Relaxed structures: Sc3AlN4

In Sc3AlN4, one Al atom in 4 was replaced by Ge or Hg. All runs used one cell of 32 atoms, in which the atoms and the lattice relaxed.

Ge substituting for Al in Sc3AlN4 (R-3m), 1 in 4, relaxed in PBEsol (VASP):
{"group": "R-3m", "cell": {"a": 6.191, "c": 30.329}, "sites": [["Al", "9e", 0, 0.5, 0], ["Ge", "3a", 0, 0, 0], ["N", "6c", 0, 0, 0.1233], ["N", "6c", 0, 0, 0.3704], ["N", "18h", 0.0006, 0.5003, 0.8768], ["N", "18h", 0.0009, 0.5004, 0.6301], ["Sc", "3b", 0, 0, 0.5], ["Sc", "6c", 0, 0, 0.2519], ["Sc", "9d", 0, 0.5, 0.5], ["Sc", "18h", 0.0017, 0.5008, 0.252]]}

Hg substituting for Al in Sc3AlN4 (R-3m), 1 in 4, spin-polarized, relaxed in PBEsol (VASP):
{"group": "R-3m", "cell": {"a": 6.288, "c": 30.351}, "sites": [["Al", "9e", 0, 0.5, 0], ["Hg", "3a", 0, 0, 0], ["N", "6c", 0, 0, 0.123], ["N", "6c", 0, 0, 0.3714], ["N", "18h", 0.002, 0.501, 0.1244], ["N", "18h", 0.0267, 0.5133, 0.3729], ["Sc", "3b", 0, 0, 0.5], ["Sc", "6c", 0, 0, 0.2502], ["Sc", "9d", 0, 0.5, 0.5], ["Sc", "18h", 0.0002, 0.5001, 0.253]]}
